Computed properties of Ca2PdH4 (I4/mmm)

The starting structure is a calculated one from the Alexandria database (agm005944884).

Structure relaxed by r2SCAN in the program VASP. Also run on that structure: the hybrid HSE06 (VASP) and RPA@r2SCAN (VASP). Relaxed separately: PBEsol (Quantum ESPRESSO).

Computing times, on virtual CPUs of a shared Intel Xeon server
Method | k-points | One run
r2SCAN (VASP) | 10×10×10 | not given
PBEsol (Quantum ESPRESSO) | 10×10×10 | 2.7 min on 1 CPU
TPSS (Quantum ESPRESSO) | 10×10×10 | 2 min on 6 CPUs
LMBJ (VASP) | 10×10×10 | not given
r2SCAN0 (VASP) | 6×6×6 | not given
HSE06 (VASP) | 10×10×10 | not given
RPA@r2SCAN (VASP) | n/a | not given
One run is the wall time to compute the 7-atom cell from scratch, at fixed geometry with those k-points, plus any analysis of its bands, orbitals and charges, which differs between methods. HSE06 (VASP) takes its exact exchange from every second k-point along each axis. The RPA's time for a cell covers about twenty starts of its program, on the primitive cell and several k-meshes, which count as one run.

The RPA's numerical error is about 5 meV per atom in a crystal with a clear gap and 15 in one without, or at times three times that, so it doesn't resolve smaller differences.

The crystal is tetragonal (I4/mmm). Its primitive cell in extended XYZ format, in Å:
7
Lattice="0 -3.5516 0 -3.5516 0 0 1.7758 -1.7758 -6.9045" pbc="T T T"
H -1.776 -3.552 -3.452
H 0 -1.776 -3.452
H -1.776 -1.776 -5.249
H 0 -3.552 -1.656
Ca -1.776 -1.776 -2.086
Ca 0 -3.552 -4.819
Pd 0 0 0

Ca has 8 H at 2.24 to 2.55 Å.

Band gap (eV): r2SCAN gives 0.48, HSE06 gives 0.72, PBEsol gives 0.39
Formation energy (eV/atom): r2SCAN gives −0.634, PBEsol gives −0.611, RPA@r2SCAN gives −0.576
Volume per atom (Å³): r2SCAN gives 12.44, PBEsol gives 11.92
Bulk modulus (GPa): PBEsol gives 52
Harmonic-mean electron mass (m_e): r2SCAN gives 0.236, PBEsol gives 0.202
Harmonic-mean hole mass (m_e): r2SCAN gives 0.79, PBEsol gives 0.89
Shear modulus (GPa): PBEsol gives 32

In r2SCAN the gap is indirect; the valence edge is mainly Pd d. r2SCAN0 typically makes a semiconductor's gap 0.7 eV too wide. The hybrid r2SCAN0 in the program VASP disagrees on the band gap, giving 1.42 eV.

At 0 K, r2SCAN finds no imaginary vibration at the zone centre.